Relaxed structures from a DFT study of interstitial Li in ZrO2 (Pca21)

They can include metastable forms and reference structures, such as a clean host or a free molecule. Learned potentials proposed many of the starting structures, and made any amorphous part.

A periodic cell (LiO64Zr32, charge +1), relaxed in HSE06:
97
Lattice="10.5722 0 0 5.2861 -10.1442 0 5.2861 0 -10.1948" pbc="T T T"
Zr 10.721 -8.938 -10.182
Zr 10.734 -3.857 -10.193
Zr 8.092 -1.231 -10.184
Li 13.822 -8.625 -10.083
O 19.97 -9.975 -8.911
O 14.692 -9.922 -8.942
O 12 -5.213 -8.917
O 17.293 -5.23 -8.926
O 9.363 -4.883 -8.924
O 14.641 -4.897 -8.932
O 12.062 -0.161 -8.924
O 6.784 -0.111 -8.928
O 13.894 -7.325 -8.48
O 11.273 -7.93 -8.362
O 16.623 -7.926 -8.396
O 8.655 -7.267 -8.396
O 6.025 -2.841 -8.414
O 11.293 -2.841 -8.391
O 8.651 -2.193 -8.395
O 13.947 -2.204 -8.383
Zr 15.68 -6.274 -7.673
Zr 10.404 -1.166 -7.655
Zr 18.369 -8.943 -7.621
Zr 10.4 -6.255 -7.639
Zr 7.762 -3.888 -7.644
Zr 13.041 -3.858 -7.628
Zr 5.13 -1.186 -7.639
Zr 13.028 -8.935 -7.547
O 9.132 -9.976 -6.356
O 14.409 -9.99 -6.365
O 6.474 -5.256 -6.388
O 11.77 -5.243 -6.369
O 9.121 -4.9 -6.371
O 14.416 -4.905 -6.385
O 6.477 -0.168 -6.363
O 11.771 -0.169 -6.382
O 15.099 -7.311 -5.913
O 9.849 -2.211 -5.851
O 7.206 -7.946 -5.826
O 12.475 -7.937 -5.793
O 9.842 -7.278 -5.836
O 7.202 -2.876 -5.845
O 12.495 -2.875 -5.826
O 4.563 -2.21 -5.848
Zr 10.713 -8.956 -5.076
Zr 16.015 -8.957 -5.114
Zr 8.088 -6.256 -5.097
Zr 13.377 -6.237 -5.096
Zr 5.443 -3.892 -5.112
Zr 10.721 -3.887 -5.093
Zr 8.091 -1.207 -5.091
Zr 13.378 -1.199 -5.099
O 9.35 -9.973 -3.81
O 14.653 -9.969 -3.827
O 11.998 -5.26 -3.82
O 6.716 -5.238 -3.83
O 9.361 -4.908 -3.822
O 14.648 -4.902 -3.834
O 6.719 -0.173 -3.832
O 11.997 -0.182 -3.836
O 11.283 -7.963 -3.253
O 6 -7.935 -3.317
O 8.65 -7.279 -3.289
O 13.949 -7.275 -3.312
O 6.007 -2.856 -3.298
O 11.288 -2.871 -3.288
O 3.364 -2.203 -3.285
O 8.653 -2.198 -3.291
Zr 7.741 -8.962 -2.598
Zr 13.084 -8.97 -2.586
Zr 7.757 -3.869 -2.569
Zr 13.042 -3.892 -2.567
Zr 5.12 -1.187 -2.554
Zr 5.123 -6.257 -2.549
Zr 10.402 -6.279 -2.537
Zr 10.421 -1.178 -2.549
O 14.44 -9.957 -1.274
O 11.779 -5.261 -1.271
O 6.493 -5.216 -1.282
O 3.854 -4.877 -1.282
O 9.152 -4.88 -1.29
O 1.21 -0.15 -1.275
O 6.543 -0.2 -1.292
O 9.115 -9.921 -1.244
O 7.185 -7.878 -0.772
O 12.546 -7.93 -0.767
O 1.932 -2.88 -0.755
O 9.819 -7.326 -0.681
O 4.579 -7.249 -0.741
O 7.231 -2.879 -0.732
O 4.579 -2.171 -0.739
O 9.877 -2.194 -0.742
Zr 10.943 -8.968 -0.007
Zr 13.398 -6.228 0
Zr 8.065 -6.122 -0.022
Zr 10.75 -3.884 -0.006
Zr 8.134 -1.205 -0.004

A periodic cell (LiO64Zr32, charge -1), relaxed in HSE06:
97
Lattice="10.5722 0 0 5.2861 -10.1442 0 5.2861 0 -10.1948" pbc="T T T"
Zr 10.736 -9.016 -10.173
Zr 16.016 -8.979 -10.16
Zr 13.375 -6.282 -10.186
Zr 18.665 -6.301 -10.165
Zr 10.758 -3.889 -10.158
Zr 8.092 -1.212 -10.184
Zr 13.386 -1.22 -10.166
O 14.666 -9.996 -8.903
O 19.97 -10.012 -8.885
O 12.027 -5.264 -8.88
O 17.287 -5.272 -8.926
O 9.369 -4.927 -8.894
O 14.668 -4.917 -8.925
O 6.752 -0.185 -8.89
O 12.027 -0.194 -8.89
O 6.012 -2.878 -8.452
O 16.577 -7.958 -8.367
O 11.289 -7.937 -8.37
O 8.646 -7.29 -8.352
O 13.942 -7.282 -8.373
O 8.694 -2.234 -8.416
O 13.965 -2.233 -8.374
O 11.316 -2.891 -8.343
Zr 7.759 -3.885 -7.711
Zr 18.334 -8.967 -7.602
Zr 13.048 -8.938 -7.642
Zr 10.403 -6.268 -7.615
Zr 15.71 -6.261 -7.622
Zr 13.11 -3.927 -7.644
Zr 5.157 -1.243 -7.576
Zr 10.426 -1.213 -7.614
O 14.446 -9.942 -6.378
O 6.542 -5.26 -6.382
O 11.829 -5.281 -6.361
O 14.441 -4.951 -6.388
O 6.477 -0.097 -6.355
O 9.144 -9.966 -6.343
O 9.16 -4.778 -6.334
O 11.802 -0.204 -6.346
O 7.212 -2.69 -6.018
O 7.198 -7.95 -5.817
O 12.501 -7.939 -5.813
O 15.16 -7.287 -5.808
O 9.85 -7.232 -5.82
O 12.552 -2.891 -5.835
O 4.605 -2.205 -5.803
O 9.877 -2.205 -5.794
Zr 16.068 -8.959 -5.066
Zr 10.71 -8.914 -5.072
Zr 13.423 -6.265 -5.088
Zr 10.899 -3.91 -5.094
Zr 13.431 -1.202 -5.072
Zr 8.079 -1.041 -5.112
Zr 8.056 -6.182 -5.036
Zr 5.624 -3.919 -4.975
Li 8.46 -3.537 -5.002
O 9.365 -9.98 -3.803
O 14.63 -9.978 -3.815
O 12.02 -5.275 -3.814
O 9.391 -4.9 -3.826
O 14.611 -4.911 -3.791
O 6.707 -0.179 -3.798
O 12.01 -0.227 -3.81
O 6.574 -5.549 -3.649
O 8.633 -2.267 -3.419
O 11.285 -7.96 -3.261
O 8.648 -7.312 -3.255
O 13.916 -7.315 -3.272
O 11.328 -2.9 -3.279
O 3.36 -2.207 -3.255
O 5.956 -8.066 -3.21
O 5.975 -2.909 -3.197
Zr 7.692 -3.977 -2.568
Zr 10.376 -1.235 -2.574
Zr 7.744 -8.982 -2.528
Zr 13.041 -8.975 -2.511
Zr 5.069 -6.31 -2.497
Zr 10.394 -6.279 -2.534
Zr 13.088 -3.918 -2.531
Zr 5.113 -1.198 -2.518
O 9.125 -9.999 -1.254
O 14.408 -10.017 -1.263
O 11.781 -5.28 -1.277
O 9.135 -4.956 -1.273
O 1.187 -0.233 -1.256
O 6.471 -5.285 -1.187
O 3.843 -4.939 -1.23
O 6.478 -0.193 -1.243
O 9.834 -2.256 -0.798
O 7.213 -7.986 -0.701
O 12.496 -7.97 -0.715
O 4.547 -7.338 -0.682
O 9.857 -7.31 -0.721
O 1.938 -2.91 -0.721
O 7.198 -2.873 -0.695
O 4.561 -2.231 -0.73
Zr 10.729 -3.917 -0.037

A periodic cell (LiO64Zr32, net moment 1 μB), relaxed in HSE06:
97
Lattice="10.5722 0 0 5.2861 -10.1442 0 5.2861 0 -10.1948" pbc="T T T"
Zr 10.713 -8.933 -10.186
Zr 10.738 -3.854 -10.181
Zr 8.083 -1.219 -10.186
Zr 13.399 -1.159 -10.193
Zr 16.339 -8.947 -10.092
Li 13.926 -8.632 -10.146
O 19.952 -9.995 -8.918
O 14.646 -9.923 -8.939
O 12.003 -5.236 -8.914
O 17.292 -5.241 -8.926
O 9.364 -4.881 -8.919
O 14.64 -4.898 -8.929
O 6.744 -0.144 -8.924
O 11.976 -0.324 -8.82
O 13.916 -7.331 -8.489
O 11.279 -7.943 -8.367
O 8.67 -7.276 -8.439
O 6.018 -2.857 -8.405
O 11.261 -2.898 -8.358
O 8.641 -2.208 -8.398
O 13.952 -2.228 -8.389
O 16.622 -7.928 -8.337
Zr 18.353 -8.968 -7.658
Zr 15.672 -6.25 -7.657
Zr 13.036 -8.959 -7.586
Zr 10.392 -6.265 -7.648
Zr 7.763 -3.894 -7.642
Zr 13.028 -3.861 -7.632
Zr 5.123 -1.199 -7.642
Zr 10.386 -1.173 -7.648
O 9.132 -9.995 -6.37
O 14.406 -9.991 -6.361
O 6.464 -5.247 -6.378
O 11.758 -5.249 -6.362
O 9.111 -4.91 -6.363
O 14.406 -4.91 -6.386
O 6.482 -0.179 -6.368
O 11.759 -0.167 -6.343
O 9.838 -7.292 -5.862
O 15.11 -7.3 -5.908
O 7.216 -7.941 -5.817
O 12.485 -7.936 -5.83
O 7.202 -2.872 -5.844
O 12.492 -2.871 -5.83
O 4.561 -2.219 -5.85
O 9.843 -2.224 -5.837
Zr 10.719 -8.963 -5.104
Zr 16.023 -8.944 -5.11
Zr 8.095 -6.271 -5.082
Zr 13.37 -6.246 -5.1
Zr 5.445 -3.882 -5.099
Zr 10.717 -3.897 -5.082
Zr 8.093 -1.206 -5.089
Zr 13.371 -1.192 -5.099
O 9.362 -9.966 -3.822
O 14.662 -9.972 -3.828
O 6.729 -5.229 -3.821
O 12.025 -5.244 -3.817
O 9.384 -4.921 -3.804
O 14.657 -4.893 -3.834
O 6.721 -0.173 -3.83
O 12.005 -0.181 -3.821
O 6.009 -7.924 -3.308
O 11.294 -7.942 -3.332
O 8.654 -7.281 -3.281
O 13.974 -7.283 -3.349
O 11.291 -2.854 -3.297
O 6.002 -2.845 -3.289
O 3.369 -2.196 -3.292
O 8.65 -2.197 -3.289
Zr 7.752 -8.971 -2.594
Zr 13.075 -8.947 -2.597
Zr 5.129 -6.246 -2.557
Zr 7.762 -3.86 -2.552
Zr 13.042 -3.876 -2.564
Zr 10.426 -6.31 -2.498
Zr 5.117 -1.166 -2.532
Zr 10.418 -1.169 -2.544
O 9.074 -9.974 -1.279
O 14.434 -9.922 -1.276
O 6.497 -5.223 -1.277
O 11.764 -5.195 -1.276
O 3.851 -4.872 -1.286
O 9.143 -4.86 -1.277
O 6.561 -0.183 -1.273
O 1.183 -0.142 -1.27
O 12.518 -7.794 -0.917
O 4.597 -7.239 -0.755
O 1.916 -2.854 -0.762
O 7.214 -7.906 -0.745
O 9.846 -7.293 -0.702
O 7.217 -2.867 -0.724
O 4.577 -2.183 -0.737
O 9.855 -2.179 -0.746
Zr 13.402 -6.211 -0.009
Zr 8.077 -6.136 -0.02
Zr 10.734 -3.864 -0.004

A periodic cell (LiO64Zr32, charge +1), relaxed in DD-RSH-CAM:
97
Lattice="10.5722 0 0 5.2861 -10.1442 0 5.2861 0 -10.1948" pbc="T T T"
Zr 16.23 -8.957 -10.185
Zr 10.721 -8.94 -10.171
Zr 18.686 -6.232 -10.178
Zr 10.732 -3.853 -10.173
Zr 16.034 -3.879 -10.186
Zr 8.089 -1.237 -10.175
Zr 13.415 -1.214 -10.187
Li 13.824 -8.639 -10.083
O 20.002 -9.998 -8.901
O 14.727 -9.941 -8.945
O 12.028 -5.189 -8.906
O 17.324 -5.207 -8.918
O 9.391 -4.903 -8.912
O 14.669 -4.924 -8.925
O 6.821 -0.083 -8.931
O 12.1 -0.126 -8.918
O 13.905 -7.351 -8.502
O 11.283 -7.904 -8.39
O 16.646 -7.894 -8.416
O 8.674 -7.291 -8.42
O 6.042 -2.815 -8.439
O 11.311 -2.809 -8.416
O 8.67 -2.215 -8.421
O 13.964 -2.23 -8.409
Zr 15.686 -6.276 -7.653
Zr 18.375 -8.93 -7.597
Zr 10.404 -6.259 -7.622
Zr 7.767 -3.877 -7.631
Zr 13.044 -3.851 -7.613
Zr 5.132 -1.198 -7.622
Zr 10.403 -1.167 -7.642
Zr 13.029 -8.923 -7.537
O 14.38 -10.004 -6.359
O 6.447 -5.233 -6.378
O 11.742 -5.218 -6.356
O 9.091 -4.919 -6.359
O 14.388 -4.922 -6.373
O 6.447 -0.141 -6.362
O 11.74 -0.143 -6.376
O 9.105 -9.997 -6.344
O 9.817 -7.304 -5.864
O 15.082 -7.331 -5.936
O 7.181 -2.848 -5.872
O 12.474 -2.846 -5.855
O 4.541 -2.235 -5.871
O 9.832 -2.231 -5.875
O 7.186 -7.917 -5.846
O 12.45 -7.906 -5.823
Zr 10.709 -8.946 -5.063
Zr 16.005 -8.947 -5.101
Zr 8.086 -6.262 -5.074
Zr 13.37 -6.243 -5.077
Zr 5.44 -3.885 -5.094
Zr 10.714 -3.878 -5.076
Zr 8.086 -1.21 -5.083
Zr 13.369 -1.205 -5.081
O 9.373 -9.99 -3.8
O 14.671 -9.985 -3.816
O 6.743 -5.217 -3.817
O 12.028 -5.236 -3.809
O 9.392 -4.931 -3.809
O 14.674 -4.92 -3.825
O 6.743 -0.155 -3.83
O 12.017 -0.161 -3.831
O 6.019 -7.913 -3.334
O 11.302 -7.935 -3.285
O 8.666 -7.306 -3.312
O 13.967 -7.3 -3.336
O 6.023 -2.831 -3.318
O 11.307 -2.847 -3.314
O 3.381 -2.227 -3.313
O 8.669 -2.223 -3.322
Zr 7.746 -8.963 -2.58
Zr 13.085 -8.966 -2.575
Zr 7.766 -3.864 -2.552
Zr 5.128 -6.264 -2.534
Zr 10.405 -6.292 -2.517
Zr 13.048 -3.884 -2.548
Zr 5.121 -1.191 -2.536
Zr 10.424 -1.184 -2.535
O 14.41 -9.978 -1.265
O 6.476 -5.209 -1.263
O 11.755 -5.244 -1.261
O 3.832 -4.899 -1.273
O 9.124 -4.904 -1.279
O 6.52 -0.182 -1.283
O 1.172 -0.136 -1.274
O 9.072 -9.947 -1.235
O 7.195 -7.881 -0.771
O 12.53 -7.908 -0.786
O 4.567 -7.277 -0.767
O 1.912 -2.857 -0.778
O 7.21 -2.856 -0.761
O 4.56 -2.203 -0.766
O 9.852 -2.222 -0.769
O 9.813 -7.355 -0.706
Zr 8.059 -6.135 -0.003

A periodic cell (LiO64Zr32, charge -1), relaxed in DD-RSH-CAM:
97
Lattice="10.5722 0 0 5.2861 -10.1442 0 5.2861 0 -10.1948" pbc="T T T"
Zr 10.736 -9.007 -10.156
Zr 13.367 -6.286 -10.177
Zr 8.09 -1.219 -10.174
Zr 16.013 -8.973 -10.147
Zr 18.666 -6.304 -10.15
Zr 10.757 -3.879 -10.14
Zr 13.382 -1.228 -10.147
O 14.697 -10.018 -8.897
O 20.001 -10.032 -8.88
O 17.312 -5.254 -8.92
O 12.054 -5.245 -8.873
O 9.392 -4.942 -8.885
O 14.692 -4.935 -8.919
O 6.783 -0.164 -8.887
O 12.056 -0.171 -8.882
O 6.033 -2.856 -8.465
O 11.304 -7.917 -8.388
O 16.593 -7.935 -8.388
O 8.658 -7.31 -8.37
O 13.962 -7.307 -8.399
O 11.332 -2.869 -8.364
O 8.706 -2.256 -8.436
O 13.984 -2.256 -8.394
Zr 7.766 -3.882 -7.698
Zr 18.338 -8.963 -7.583
Zr 13.05 -8.933 -7.628
Zr 10.408 -6.277 -7.605
Zr 15.711 -6.266 -7.606
Zr 13.114 -3.923 -7.634
Zr 5.161 -1.25 -7.563
Zr 10.431 -1.22 -7.602
O 14.422 -9.96 -6.372
O 11.802 -5.263 -6.354
O 6.52 -5.248 -6.364
O 14.41 -4.978 -6.39
O 9.122 -9.985 -6.334
O 9.134 -4.795 -6.323
O 11.775 -0.186 -6.343
O 6.459 -0.089 -6.345
O 7.209 -2.684 -6.018
O 7.183 -7.934 -5.835
O 12.485 -7.918 -5.837
O 9.833 -7.255 -5.843
O 15.145 -7.31 -5.829
O 12.543 -2.877 -5.85
O 4.596 -2.226 -5.82
O 9.868 -2.227 -5.817
Zr 16.067 -8.954 -5.052
Zr 10.707 -8.911 -5.062
Zr 13.416 -6.271 -5.078
Zr 10.897 -3.899 -5.083
Zr 13.427 -1.208 -5.057
Zr 8.077 -1.045 -5.096
Zr 8.051 -6.189 -5.026
Zr 5.624 -3.913 -4.957
Li 8.457 -3.535 -5.007
O 9.392 -9.999 -3.798
O 14.654 -10 -3.81
O 12.039 -5.254 -3.81
O 9.398 -4.917 -3.821
O 14.626 -4.924 -3.788
O 6.731 -0.16 -3.788
O 12.037 -0.209 -3.802
O 6.595 -5.531 -3.639
O 8.644 -2.287 -3.438
O 11.296 -7.933 -3.286
O 8.659 -7.331 -3.276
O 13.931 -7.334 -3.292
O 11.341 -2.88 -3.298
O 3.377 -2.226 -3.277
O 5.966 -8.054 -3.227
O 5.989 -2.891 -3.208
Zr 7.692 -3.967 -2.56
Zr 10.382 -1.241 -2.564
Zr 7.744 -8.974 -2.518
Zr 13.041 -8.97 -2.498
Zr 5.078 -6.309 -2.495
Zr 10.388 -6.283 -2.521
Zr 13.091 -3.912 -2.521
Zr 5.112 -1.199 -2.497
O 14.381 -10.037 -1.257
O 11.752 -5.257 -1.274
O 9.11 -4.973 -1.267
O 9.096 -10.02 -1.249
O 6.449 -5.257 -1.175
O 3.819 -4.961 -1.229
O 1.158 -0.214 -1.25
O 6.45 -0.168 -1.235
O 9.823 -2.275 -0.815
O 7.197 -7.962 -0.727
O 12.481 -7.943 -0.738
O 4.532 -7.358 -0.704
O 9.842 -7.33 -0.743
O 1.923 -2.89 -0.744
O 7.184 -2.85 -0.713
O 4.547 -2.252 -0.749
Zr 10.727 -3.909 -0.02

A periodic cell (LiO64Zr32, net moment 1 μB), relaxed in DD-RSH-CAM:
97
Lattice="10.5722 0 0 5.2861 -10.1442 0 5.2861 0 -10.1948" pbc="T T T"
Zr 10.714 -8.93 -10.178
Li 13.939 -8.639 -10.159
Zr 18.692 -6.214 -10.192
Zr 10.739 -3.851 -10.168
Zr 16.019 -3.862 -10.187
Zr 8.077 -1.225 -10.176
Zr 13.4 -1.175 -10.185
Zr 16.342 -8.933 -10.079
O 19.972 -10.007 -8.914
O 14.669 -9.94 -8.941
O 12.025 -5.216 -8.905
O 17.317 -5.22 -8.918
O 9.388 -4.897 -8.912
O 14.663 -4.917 -8.926
O 6.768 -0.122 -8.925
O 12.011 -0.295 -8.81
O 8.683 -7.289 -8.452
O 13.925 -7.35 -8.505
O 11.289 -7.923 -8.391
O 11.281 -2.873 -8.384
O 6.035 -2.833 -8.427
O 8.659 -2.226 -8.418
O 13.965 -2.245 -8.41
O 16.643 -7.903 -8.331
Zr 18.361 -8.954 -7.633
Zr 13.038 -8.947 -7.58
Zr 10.399 -6.27 -7.634
Zr 15.675 -6.249 -7.638
Zr 7.767 -3.885 -7.629
Zr 13.032 -3.853 -7.619
Zr 5.124 -1.203 -7.631
Zr 10.396 -1.17 -7.647
O 9.116 -10.011 -6.362
O 14.388 -10.002 -6.36
O 6.443 -5.226 -6.371
O 11.734 -5.228 -6.356
O 9.091 -4.925 -6.357
O 14.384 -4.924 -6.378
O 6.459 -0.158 -6.367
O 11.737 -0.145 -6.336
O 12.468 -7.914 -5.853
O 9.825 -7.309 -5.878
O 15.098 -7.316 -5.921
O 7.189 -2.848 -5.864
O 12.479 -2.849 -5.852
O 4.546 -2.235 -5.872
O 9.83 -2.237 -5.857
O 7.206 -7.922 -5.824
Zr 10.72 -8.955 -5.09
Zr 16.019 -8.937 -5.097
Zr 8.097 -6.274 -5.064
Zr 13.366 -6.248 -5.089
Zr 5.444 -3.872 -5.084
Zr 10.719 -3.887 -5.069
Zr 8.092 -1.205 -5.083
Zr 13.367 -1.196 -5.089
O 9.382 -9.983 -3.817
O 14.678 -9.985 -3.824
O 6.752 -5.211 -3.812
O 12.052 -5.223 -3.813
O 9.41 -4.938 -3.799
O 14.684 -4.913 -3.83
O 6.741 -0.155 -3.823
O 12.023 -0.165 -3.816
O 13.984 -7.299 -3.365
O 6.022 -7.904 -3.323
O 11.312 -7.922 -3.347
O 8.671 -7.302 -3.301
O 6.016 -2.826 -3.306
O 11.304 -2.837 -3.314
O 3.384 -2.22 -3.32
O 8.664 -2.219 -3.314
Zr 7.751 -8.968 -2.583
Zr 13.083 -8.944 -2.587
Zr 13.046 -3.871 -2.554
Zr 5.128 -6.251 -2.545
Zr 10.427 -6.317 -2.484
Zr 7.767 -3.857 -2.539
Zr 5.113 -1.174 -2.52
Zr 10.419 -1.174 -2.536
O 9.027 -10.009 -1.286
O 14.409 -9.945 -1.271
O 6.477 -5.214 -1.267
O 11.743 -5.182 -1.271
O 3.833 -4.886 -1.279
O 9.121 -4.882 -1.272
O 6.543 -0.172 -1.263
O 1.146 -0.126 -1.27
O 12.513 -7.781 -0.921
O 7.217 -7.903 -0.754
O 4.584 -7.261 -0.776
O 1.901 -2.838 -0.784
O 4.563 -2.205 -0.757
O 9.841 -2.204 -0.769
O 9.834 -7.312 -0.72
O 7.206 -2.851 -0.747
Zr 8.071 -6.147 -0.007
